Relaxed structures: Zr2InN

In Zr2InN, one N atom in 8 was replaced by B, S or Se. All runs used one cell of 32 atoms, in which the atoms and the lattice relaxed.

Zr2InN (P63/mmc), relaxed in r2SCAN+D3(BJ):
{"group": "P6_3/mmc", "cell": {"a": 3.275, "c": 14.856}, "sites": [["In", "2c", "1/3", "2/3", 0.25], ["N", "2a", 0, 0, 0], ["Zr", "4f", "1/3", "2/3", 0.5842]]}

B substituting for N in Zr2InN (P63/mmc), 1 in 8, relaxed in r2SCAN:
{"group": "P-3m1", "cell": {"a": 6.644, "c": 14.854}, "sites": [["B", "1a", 0, 0, 0], ["In", "2d", "1/3", "2/3", 0.7473], ["In", "6i", 0.1676, 0.3352, 0.2506], ["N", "1b", 0, 0, 0.5], ["N", "3e", 0, 0.5, 0], ["N", "3f", 0, 0.5, 0.5], ["Zr", "2d", "1/3", "2/3", 0.0819], ["Zr", "2d", "1/3", "2/3", 0.4176], ["Zr", "6i", 0.1664, 0.3329, 0.5831], ["Zr", "6i", 0.1698, 0.3396, 0.9154]]}

B substituting for N in Zr2InN (P63/mmc), 1 in 8, relaxed in PBEsol:
{"group": "P-3m1", "cell": {"a": 6.586, "c": 14.737}, "sites": [["B", "1a", 0, 0, 0], ["In", "2d", "1/3", "2/3", 0.7472], ["In", "6i", 0.1674, 0.3347, 0.2506], ["N", "1b", 0, 0, 0.5], ["N", "3e", 0, 0.5, 0], ["N", "3f", 0, 0.5, 0.5], ["Zr", "2d", "1/3", "2/3", 0.0818], ["Zr", "2d", "1/3", "2/3", 0.4178], ["Zr", "6i", 0.1665, 0.333, 0.5828], ["Zr", "6i", 0.1701, 0.3402, 0.9153]]}

B substituting for N in Zr2InN (P63/mmc), 1 in 8, relaxed in r2SCAN+D3(BJ):
{"group": "P-3m1", "cell": {"a": 6.611, "c": 14.796}, "sites": [["B", "1a", 0, 0, 0], ["In", "2d", "1/3", "2/3", 0.7474], ["In", "6i", 0.1676, 0.3353, 0.2505], ["N", "1b", 0, 0, 0.5], ["N", "3e", 0, 0.5, 0], ["N", "3f", 0, 0.5, 0.5], ["Zr", "2d", "1/3", "2/3", 0.0823], ["Zr", "2d", "1/3", "2/3", 0.4172], ["Zr", "6i", 0.1664, 0.3328, 0.5835], ["Zr", "6i", 0.1697, 0.3395, 0.9151]]}

S substituting for N in Zr2InN (P63/mmc), 1 in 8, relaxed in r2SCAN:
{"group": "P-3m1", "cell": {"a": 6.658, "c": 14.931}, "sites": [["In", "2d", "1/3", "2/3", 0.7436], ["In", "6i", 0.1678, 0.3355, 0.2518], ["N", "1b", 0, 0, 0.5], ["N", "3e", 0, 0.5, 0], ["N", "3f", 0, 0.5, 0.5], ["S", "1a", 0, 0, 0], ["Zr", "2d", "1/3", "2/3", 0.0839], ["Zr", "2d", "1/3", "2/3", 0.4183], ["Zr", "6i", 0.1663, 0.3325, 0.5823], ["Zr", "6i", 0.1771, 0.3541, 0.9108]]}

S substituting for N in Zr2InN (P63/mmc), 1 in 8, relaxed in PBEsol:
{"group": "P-3m1", "cell": {"a": 6.598, "c": 14.817}, "sites": [["In", "2d", "1/3", "2/3", 0.7439], ["In", "6i", 0.1675, 0.3351, 0.2516], ["N", "1b", 0, 0, 0.5], ["N", "3e", 0, 0.5, 0], ["N", "3f", 0, 0.5, 0.5], ["S", "1a", 0, 0, 0], ["Zr", "2d", "1/3", "2/3", 0.0837], ["Zr", "2d", "1/3", "2/3", 0.4182], ["Zr", "6i", 0.1663, 0.3326, 0.5824], ["Zr", "6i", 0.1767, 0.3534, 0.9113]]}

S substituting for N in Zr2InN (P63/mmc), 1 in 8, relaxed in r2SCAN+D3(BJ):
{"group": "P-3m1", "cell": {"a": 6.625, "c": 14.873}, "sites": [["In", "2d", "1/3", "2/3", 0.7437], ["In", "6i", 0.1678, 0.3355, 0.2517], ["N", "1b", 0, 0, 0.5], ["N", "3e", 0, 0.5, 0], ["N", "3f", 0, 0.5, 0.5], ["S", "1a", 0, 0, 0], ["Zr", "2d", "1/3", "2/3", 0.0842], ["Zr", "2d", "1/3", "2/3", 0.4178], ["Zr", "6i", 0.1663, 0.3325, 0.5828], ["Zr", "6i", 0.1769, 0.3538, 0.9105]]}

Se substituting for N in Zr2InN (P63/mmc), 1 in 8, relaxed in r2SCAN:
{"group": "P-3m1", "cell": {"a": 6.701, "c": 14.925}, "sites": [["In", "2d", "1/3", "2/3", 0.7406], ["In", "6i", 0.1681, 0.3362, 0.2526], ["N", "1b", 0, 0, 0.5], ["N", "3e", 0, 0.5, 0], ["N", "3f", 0, 0.5, 0.5], ["Se", "1a", 0, 0, 0], ["Zr", "2d", "1/3", "2/3", 0.0835], ["Zr", "2d", "1/3", "2/3", 0.4193], ["Zr", "6i", 0.1661, 0.3322, 0.5815], ["Zr", "6i", 0.1819, 0.3637, 0.9081]]}

Se substituting for N in Zr2InN (P63/mmc), 1 in 8, relaxed in PBEsol:
{"group": "P-3m1", "cell": {"a": 6.643, "c": 14.798}, "sites": [["In", "2d", "1/3", "2/3", 0.7409], ["In", "6i", 0.1678, 0.3356, 0.2524], ["N", "1b", 0, 0, 0.5], ["N", "3e", 0, 0.5, 0], ["N", "3f", 0, 0.5, 0.5], ["Se", "1a", 0, 0, 0], ["Zr", "2d", "1/3", "2/3", 0.0833], ["Zr", "2d", "1/3", "2/3", 0.4192], ["Zr", "6i", 0.1661, 0.3323, 0.5814], ["Zr", "6i", 0.1814, 0.3628, 0.9086]]}

Se substituting for N in Zr2InN (P63/mmc), 1 in 8, relaxed in r2SCAN+D3(BJ):
{"group": "P-3m1", "cell": {"a": 6.667, "c": 14.866}, "sites": [["In", "2d", "1/3", "2/3", 0.7407], ["In", "6i", 0.1681, 0.3362, 0.2526], ["N", "1b", 0, 0, 0.5], ["N", "3e", 0, 0.5, 0], ["N", "3f", 0, 0.5, 0.5], ["Se", "1a", 0, 0, 0], ["Zr", "2d", "1/3", "2/3", 0.0837], ["Zr", "2d", "1/3", "2/3", 0.4189], ["Zr", "6i", 0.1661, 0.3322, 0.5819], ["Zr", "6i", 0.1816, 0.3632, 0.9077]]}
